Relaxed structures: GaB4P4Sb

One point defect at a time was put into GaB4P4Sb: Sb vacancy; Ga-on-Sb antisite. The perfect cell has 40 atoms. Its lattice was held, and the atoms relaxed.

GaB4P4Sb (I-4), relaxed in r2SCAN+D3(BJ):
{"group": "I-4", "cell": {"a": 7.618, "c": 4.857}, "sites": [["B", "8g", 0.1086, 0.29, 0.9671], ["Ga", "2b", 0, 0, 0.5], ["P", "8g", 0.1108, 0.787, 0.7857], ["Sb", "2c", 0, 0.5, 0.25]]}

A neutral Sb vacancy in GaB4P4Sb (I-4), 40-atom cell, spin-polarized, relaxed in r2SCAN:
{"group": "I-4", "cell": {"a": 10.818, "c": 9.756}, "sites": [["B", "8g", 0.0509, 0.1589, 0.142], ["B", "8g", 0.0509, 0.6585, 0.3914], ["B", "8g", 0.0517, 0.1599, 0.6424], ["B", "8g", 0.0567, 0.6724, 0.9046], ["Ga", "8g", 0.2482, 0.2511, 0.3767], ["P", "8g", 0.0846, 0.3044, 0.5219], ["P", "8g", 0.0871, 0.7988, 0.7681], ["P", "8g", 0.0881, 0.8001, 0.2677], ["P", "8g", 0.0882, 0.3011, 0.0174], ["Sb", "2a", 0, 0, 0], ["Sb", "2b", 0, 0, 0.5], ["Sb", "2c", 0, 0.5, 0.25]]}

A neutral Sb vacancy in GaB4P4Sb (I-4), 40-atom cell, spin-polarized, relaxed in PBEsol:
{"group": "I-4", "cell": {"a": 10.771, "c": 9.715}, "sites": [["B", "8g", 0.0508, 0.159, 0.1424], ["B", "8g", 0.0509, 0.6588, 0.3915], ["B", "8g", 0.0516, 0.1598, 0.6429], ["B", "8g", 0.0571, 0.6731, 0.9057], ["Ga", "8g", 0.2478, 0.2514, 0.3772], ["P", "8g", 0.0834, 0.3043, 0.5227], ["P", "8g", 0.0868, 0.7993, 0.7687], ["P", "8g", 0.0877, 0.8001, 0.268], ["P", "8g", 0.0879, 0.301, 0.0184], ["Sb", "2a", 0, 0, 0], ["Sb", "2b", 0, 0, 0.5], ["Sb", "2c", 0, 0.5, 0.25]]}

A neutral Sb vacancy in GaB4P4Sb (I-4), 40-atom cell, spin-polarized, relaxed in r2SCAN+D3(BJ):
{"group": "I-4", "cell": {"a": 10.773, "c": 9.714}, "sites": [["B", "8g", 0.0509, 0.6586, 0.3915], ["B", "8g", 0.051, 0.1591, 0.1419], ["B", "8g", 0.0516, 0.1598, 0.6425], ["B", "8g", 0.0563, 0.6716, 0.9037], ["Ga", "8g", 0.2479, 0.2513, 0.3768], ["P", "8g", 0.0843, 0.3045, 0.5223], ["P", "8g", 0.0871, 0.7987, 0.768], ["P", "8g", 0.0879, 0.8001, 0.2677], ["P", "8g", 0.0882, 0.3012, 0.0172], ["Sb", "2a", 0, 0, 0], ["Sb", "2b", 0, 0, 0.5], ["Sb", "2c", 0, 0.5, 0.25]]}

A neutral Ga-on-Sb antisite in GaB4P4Sb (I-4), 40-atom cell, relaxed in r2SCAN:
{"group": "I-4", "cell": {"a": 10.818, "c": 9.756}, "sites": [["B", "8g", 0.0494, 0.657, 0.8868], ["B", "8g", 0.0504, 0.1605, 0.1402], ["B", "8g", 0.0505, 0.6587, 0.3924], ["B", "8g", 0.0511, 0.1595, 0.6419], ["Ga", "2d", 0, 0.5, 0.75], ["Ga", "8g", 0.2478, 0.2506, 0.3761], ["P", "8g", 0.0864, 0.3041, 0.5215], ["P", "8g", 0.0873, 0.7992, 0.7683], ["P", "8g", 0.0877, 0.8001, 0.2676], ["P", "8g", 0.0879, 0.3023, 0.0147], ["Sb", "2a", 0, 0, 0], ["Sb", "2b", 0, 0, 0.5], ["Sb", "2c", 0, 0.5, 0.25]]}

A neutral Ga-on-Sb antisite in GaB4P4Sb (I-4), 40-atom cell, relaxed in PBEsol:
{"group": "I-4", "cell": {"a": 10.771, "c": 9.715}, "sites": [["B", "8g", 0.0491, 0.657, 0.887], ["B", "8g", 0.0504, 0.1606, 0.1405], ["B", "8g", 0.0505, 0.6589, 0.3927], ["B", "8g", 0.051, 0.1595, 0.6423], ["Ga", "2d", 0, 0.5, 0.75], ["Ga", "8g", 0.2475, 0.2506, 0.3762], ["P", "8g", 0.0857, 0.3043, 0.5224], ["P", "8g", 0.0868, 0.7994, 0.7691], ["P", "8g", 0.0872, 0.8001, 0.2681], ["P", "8g", 0.0874, 0.3022, 0.0153], ["Sb", "2a", 0, 0, 0], ["Sb", "2b", 0, 0, 0.5], ["Sb", "2c", 0, 0.5, 0.25]]}

A neutral Ga-on-Sb antisite in GaB4P4Sb (I-4), 40-atom cell, relaxed in r2SCAN+D3(BJ):
{"group": "I-4", "cell": {"a": 10.773, "c": 9.714}, "sites": [["B", "8g", 0.0493, 0.6569, 0.8867], ["B", "8g", 0.0504, 0.1605, 0.1402], ["B", "8g", 0.0505, 0.6588, 0.3925], ["B", "8g", 0.0511, 0.1595, 0.642], ["Ga", "2d", 0, 0.5, 0.75], ["Ga", "8g", 0.2477, 0.2507, 0.3761], ["P", "8g", 0.0863, 0.3041, 0.5217], ["P", "8g", 0.0873, 0.7992, 0.7684], ["P", "8g", 0.0876, 0.8001, 0.2677], ["P", "8g", 0.0878, 0.3022, 0.0147], ["Sb", "2a", 0, 0, 0], ["Sb", "2b", 0, 0, 0.5], ["Sb", "2c", 0, 0.5, 0.25]]}
